Relaxed structures: TiNbMo2

One point defect at a time was put into TiNbMo2: Mo-on-Ti antisite; Ti-on-Nb antisite; Mo vacancy. The perfect cell has 32 atoms. Its lattice was held, and the atoms relaxed.

A neutral Mo-on-Ti antisite in TiNbMo2 (Fm-3m), 32-atom cell, relaxed in r2SCAN (VASP):
{"group": "Fm-3m", "cell": {"a": 12.755}, "sites": [["Mo", "4a", 0, 0, 0], ["Mo", "32f", 0.1236, 0.1236, 0.1236], ["Mo", "32f", 0.1255, 0.1255, 0.3745], ["Nb", "8c", 0.25, 0.25, 0.25], ["Nb", "24e", 0, 0, 0.2519], ["Ti", "4b", 0, 0, 0.5], ["Ti", "24d", 0, 0.25, 0.25]]}

A neutral Mo-on-Ti antisite in TiNbMo2 (Fm-3m), 32-atom cell, relaxed in PBEsol (Quantum ESPRESSO):
{"group": "Fm-3m", "cell": {"a": 12.635}, "sites": [["Mo", "4a", 0, 0, 0], ["Mo", "32f", 0.1239, 0.1239, 0.1239], ["Mo", "32f", 0.1254, 0.1254, 0.3746], ["Nb", "8c", 0.25, 0.25, 0.25], ["Nb", "24e", 0, 0, 0.2515], ["Ti", "4b", 0, 0, 0.5], ["Ti", "24d", 0, 0.25, 0.25]]}

A neutral Ti-on-Nb antisite in TiNbMo2 (Fm-3m), 32-atom cell, relaxed in r2SCAN (VASP):
{"group": "Fm-3m", "cell": {"a": 12.755}, "sites": [["Mo", "32f", 0.1248, 0.1248, 0.1248], ["Mo", "32f", 0.1251, 0.1251, 0.3749], ["Nb", "4a", 0, 0, 0], ["Nb", "24d", 0, 0.25, 0.25], ["Ti", "4b", 0, 0, 0.5], ["Ti", "8c", 0.25, 0.25, 0.25], ["Ti", "24e", 0, 0, 0.2517]]}

A neutral Ti-on-Nb antisite in TiNbMo2 (Fm-3m), 32-atom cell, relaxed in PBEsol (Quantum ESPRESSO):
{"group": "Fm-3m", "cell": {"a": 12.635}, "sites": [["Mo", "32f", 0.1249, 0.1249, 0.1249], ["Mo", "32f", 0.1249, 0.1249, 0.3751], ["Nb", "4a", 0, 0, 0], ["Nb", "24d", 0, 0.25, 0.25], ["Ti", "4b", 0, 0, 0.5], ["Ti", "8c", 0.25, 0.25, 0.25], ["Ti", "24e", 0, 0, 0.2515]]}

A neutral Mo vacancy in TiNbMo2 (Fm-3m), 32-atom cell, relaxed in r2SCAN (VASP):
{"group": "F-43m", "cell": {"a": 12.755}, "sites": [["Mo", "4b", 0, 0, 0.5], ["Mo", "4c", 0.25, 0.25, 0.25], ["Mo", "4d", 0.25, 0.25, 0.75], ["Mo", "24f", 0, 0, 0.2523], ["Mo", "24g", 0.0004, 0.25, 0.25], ["Nb", "16e", 0.1234, 0.1234, 0.8766], ["Nb", "16e", 0.1259, 0.1259, 0.3741], ["Ti", "16e", 0.1228, 0.1228, 0.1228], ["Ti", "16e", 0.1264, 0.1264, 0.6264]]}

A neutral Mo vacancy in TiNbMo2 (Fm-3m), 32-atom cell, relaxed in PBEsol (Quantum ESPRESSO):
{"group": "F-43m", "cell": {"a": 12.635}, "sites": [["Mo", "4b", 0, 0, 0.5], ["Mo", "4c", 0.25, 0.25, 0.25], ["Mo", "4d", 0.25, 0.25, 0.75], ["Mo", "24f", 0, 0, 0.2523], ["Mo", "24g", 0.0002, 0.25, 0.25], ["Nb", "16e", 0.1232, 0.1232, 0.8768], ["Nb", "16e", 0.1259, 0.1259, 0.3741], ["Ti", "16e", 0.1226, 0.1226, 0.1226], ["Ti", "16e", 0.1264, 0.1264, 0.6264]]}
